Relaxed structures: Ag

Films of Ag with (10-11) faces were cut to different thicknesses. Each has the bulk's composition, and bare surfaces. The in-plane lattice was held at the bulk's, and all atoms relaxed.

The (10-11) surface of Ag (P63/mmc), 4.2 Å film, relaxed in r2SCAN:
7
Lattice="2.9095 0 0 -1.4547 9.7749 0 0 0 15.8048" pbc="T T F"
Ag 1.455 5.225 6.617
Ag 0 2.768 6.664
Ag 0 7.656 6.812
Ag 1.455 0.648 7.902
Ag 1.455 3.415 8.993
Ag 1.455 8.303 9.141
Ag 0 5.846 9.187

The (10-11) surface of Ag (P63/mmc), 4.2 Å film, relaxed in PBEsol:
7
Lattice="2.8728 0 0 -1.4364 9.6644 0 0 0 15.8048" pbc="T T F"
Ag 0 2.732 6.662
Ag 1.436 5.165 6.651
Ag 0 7.579 6.838
Ag 1.436 0.64 7.902
Ag 1.436 3.366 8.967
Ag 1.436 8.213 9.143
Ag 0 5.781 9.154

The (10-11) surface of Ag (P63/mmc), 4.2 Å film, relaxed in r2SCAN+D3(BJ):
7
Lattice="2.8872 0 0 -1.4436 9.7036 0 0 0 15.8048" pbc="T T F"
Ag 0 2.744 6.634
Ag 1.444 5.196 6.615
Ag 0 7.625 6.821
Ag 1.444 0.643 7.902
Ag 1.444 3.365 8.983
Ag 0 5.794 9.19
Ag 1.444 8.246 9.171

The (10-11) surface of Ag (P63/mmc), 6.6 Å film, relaxed in r2SCAN+D3(BJ):
11
Lattice="2.8872 0 0 -1.4436 9.7036 0 0 0 18.2088" pbc="T T F"
Ag 0 2.764 6.564
Ag 1.444 5.206 6.689
Ag 0 7.648 6.907
Ag 1.444 0.643 7.792
Ag 1.444 3.287 8.951
Ag 0 5.816 9.104
Ag 1.444 8.346 9.257
Ag 0 1.286 10.417
Ag 0 3.985 11.302
Ag 1.444 6.427 11.52
Ag 0 8.869 11.645

The (10-11) surface of Ag (P63/mmc), 9.0 Å film, relaxed in r2SCAN:
15
Lattice="2.9095 0 0 -1.4547 9.7749 0 0 0 20.6129" pbc="T T F"
Ag 0 2.774 6.565
Ag 1.455 5.236 6.691
Ag 0 7.692 6.929
Ag 1.455 0.641 7.796
Ag 1.455 3.356 8.928
Ag 0 5.857 9.123
Ag 1.455 8.402 9.282
Ag 0 1.296 10.306
Ag 0 3.964 11.33
Ag 1.455 6.509 11.49
Ag 0 9.01 11.685
Ag 1.455 1.95 12.817
Ag 1.455 4.674 13.684
Ag 0 7.13 13.922
Ag 1.455 9.592 14.048

The (10-11) surface of Ag (P63/mmc), 9.0 Å film, relaxed in PBEsol:
15
Lattice="2.8728 0 0 -1.4364 9.6644 0 0 0 20.6129" pbc="T T F"
Ag 0 2.744 6.609
Ag 1.436 5.18 6.737
Ag 0 7.611 6.969
Ag 1.436 0.638 7.836
Ag 1.436 3.321 8.942
Ag 0 5.794 9.134
Ag 1.436 8.304 9.298
Ag 0 1.281 10.306
Ag 0 3.923 11.315
Ag 1.436 6.432 11.479
Ag 0 8.905 11.671
Ag 1.436 1.924 12.777
Ag 1.436 4.615 13.643
Ag 0 7.046 13.876
Ag 1.436 9.483 14.004

The (10-11) surface of Ag (P63/mmc), 9.0 Å film, relaxed in r2SCAN+D3(BJ):
15
Lattice="2.8872 0 0 -1.4436 9.7036 0 0 0 20.6129" pbc="T T F"
Ag 0 2.745 6.549
Ag 1.444 5.203 6.689
Ag 0 7.651 6.931
Ag 1.444 0.637 7.804
Ag 1.444 3.331 8.919
Ag 0 5.818 9.123
Ag 1.444 8.338 9.296
Ag 0 1.286 10.306
Ag 0 3.938 11.317
Ag 1.444 6.458 11.49
Ag 0 8.945 11.694
Ag 1.444 1.935 12.809
Ag 1.444 4.625 13.682
Ag 0 7.073 13.924
Ag 1.444 9.53 14.064

The (10-11) surface of Ag (P63/mmc), 11.4 Å film, relaxed in r2SCAN:
19
Lattice="2.9095 0 0 -1.4547 9.7749 0 0 0 23.017" pbc="T T F"
Ag 0 2.786 6.555
Ag 1.455 5.248 6.669
Ag 0 7.696 6.915
Ag 1.455 0.646 7.779
Ag 1.455 3.36 8.919
Ag 0 5.865 9.108
Ag 1.455 8.4 9.275
Ag 0 1.291 10.292
Ag 0 4.011 11.311
Ag 1.455 6.507 11.509
Ag 0 9.003 11.706
Ag 1.455 1.948 12.725
Ag 1.455 4.614 13.742
Ag 0 7.148 13.909
Ag 1.455 9.654 14.098
Ag 0 2.593 15.238
Ag 0 5.317 16.102
Ag 1.455 7.766 16.348
Ag 1.455 0.453 16.462

The (10-11) surface of Ag (P63/mmc), 11.4 Å film, relaxed in PBEsol:
19
Lattice="2.8728 0 0 -1.4364 9.6644 0 0 0 23.017" pbc="T T F"
Ag 0 2.756 6.611
Ag 1.436 5.191 6.73
Ag 0 7.616 6.972
Ag 1.436 0.644 7.836
Ag 1.436 3.326 8.947
Ag 0 5.803 9.135
Ag 1.436 8.305 9.306
Ag 0 1.278 10.307
Ag 0 3.966 11.311
Ag 1.436 6.433 11.509
Ag 0 8.901 11.706
Ag 1.436 1.924 12.71
Ag 1.436 4.562 13.711
Ag 0 7.063 13.882
Ag 1.436 9.541 14.07
Ag 0 2.558 15.181
Ag 0 5.25 16.045
Ag 1.436 7.676 16.287
Ag 1.436 0.446 16.406

The (10-11) surface of Ag (P63/mmc), 11.4 Å film, relaxed in r2SCAN+D3(BJ):
19
Lattice="2.8872 0 0 -1.4436 9.7036 0 0 0 23.017" pbc="T T F"
Ag 0 2.759 6.549
Ag 1.444 5.214 6.675
Ag 0 7.656 6.923
Ag 1.444 0.642 7.796
Ag 1.444 3.336 8.918
Ag 0 5.826 9.115
Ag 1.444 8.337 9.293
Ag 0 1.283 10.298
Ag 0 3.98 11.305
Ag 1.444 6.459 11.509
Ag 0 8.939 11.712
Ag 1.444 1.933 12.719
Ag 1.444 4.582 13.724
Ag 0 7.093 13.902
Ag 1.444 9.583 14.099
Ag 0 2.573 15.221
Ag 0 5.263 16.094
Ag 1.444 7.705 16.342
Ag 1.444 0.457 16.468
